Relaxed structures: Zn2SnSiO6

Biaxial strain was applied to Zn2SnSiO6 in the (0001) plane. Positive strain is tensile. The atoms and the rest of the lattice relaxed, so that the only stress is the imposed one.

Zn2SnSiO6 (R3), +0.8% biaxial strain in the (0001) plane, relaxed in PBEsol (VASP):
{"group": "R3", "cell": {"a": 5.118, "c": 13.608}, "sites": [["O", "9b", 0.0178, 0.3827, 0.5778], ["O", "9b", 0.0544, 0.6699, 0.4237], ["Si", "3a", 0, 0, 0.8439], ["Sn", "3a", 0, 0, 0.1515], ["Zn", "3a", 0, 0, 0.3704], ["Zn", "3a", 0, 0, 0.6297]]}

Zn2SnSiO6 (R3), +1.6% biaxial strain in the (0001) plane, relaxed in PBEsol (VASP):
{"group": "R3", "cell": {"a": 5.159, "c": 13.536}, "sites": [["O", "9b", 0.0184, 0.3826, 0.5775], ["O", "9b", 0.054, 0.6688, 0.4233], ["Si", "3a", 0, 0, 0.8438], ["Sn", "3a", 0, 0, 0.1518], ["Zn", "3a", 0, 0, 0.3731], ["Zn", "3a", 0, 0, 0.629]]}
